Crystal record: CuAgCrO4 (I-4)

This crystal was modelled from LiAgMoO4 (I-4) by replacing Mo by Cr, then replacing Li by Cu.

HSE06: hybrid DFT (VASP), gave the structure
r2SCAN: meta-GGA DFT (VASP), relaxed for itself
RPA@r2SCAN: random-phase approximation (VASP), at the HSE06 geometry

Computing times, on virtual CPUs of a shared AMD EPYC server
Method | k-points | One run
HSE06 (VASP) | 3×3×3 | 6.8 min on 6 CPUs
r2SCAN (VASP) | 7×7×7 | 4.3 min on 4 CPUs
mBJ (VASP) | 7×7×7 | 9.5 min on 2 CPUs
SCAN0 (VASP) | 3×3×3 | 5.7 min on 6 CPUs
RPA@r2SCAN (VASP) | n/a | 76 min on 16 CPUs
One run is the wall time to compute the 7-atom cell from scratch, at fixed geometry with those k-points, plus any analysis of its bands, orbitals and charges, which differs between methods. Semilocal runs correct the energies, forces and stresses of HSE06 (VASP) and SCAN0 (VASP) for a coarse k-mesh, and a single run's time leaves them out. The RPA's time for a cell covers about twenty starts of its program, on the primitive cell and several k-meshes, which count as one run.

The properties listed below are for a state with no moment on Cr. The RPA's numerical error is about 5 meV per atom in a crystal with a clear gap and 15 in one without, or at times three times that, so it doesn't resolve smaller differences. Its formation energies count from magnetic elements whose own energies can be 0.1 to 0.2 eV per atom off. The HSE06 k-mesh is coarse, which can put its gap about 0.05 eV off.

The crystal is tetragonal (I-4). Its primitive cell in extended XYZ format, in Å:
7
Lattice="4.1192 0 3.6299 4.1192 0 -3.6299 -4.1192 3.6299 0" pbc="T T T"
Cu 0 0 0
O 5.226 0.485 2.02
O 3.013 2.02 -0.485
O 1.107 3.145 -2.02
O -1.107 1.61 0.485
Cr 2.06 1.815 -1.815
Ag 4.119 0 0

Method | Band gap (eV) | Formation energy (eV/atom) | Volume per atom (Å³) | Harmonic-mean electron mass (m_e)
HSE06 | 1.56 | −0.968 | 15.51 | 0.913
r2SCAN | 0.44 | −1.184 | 14.86 | 0.660
RPA@r2SCAN | n/a | −1.081 | n/a | n/a

SCAN0 typically makes a semiconductor's gap 0.7 eV too wide. The hybrid SCAN0 in the program VASP disagrees on the band gap, giving 2.29 eV.

At 0 K, the machine-learned potential PET-MAD-S 1.6 finds no imaginary vibration in a supercell of 56 atoms.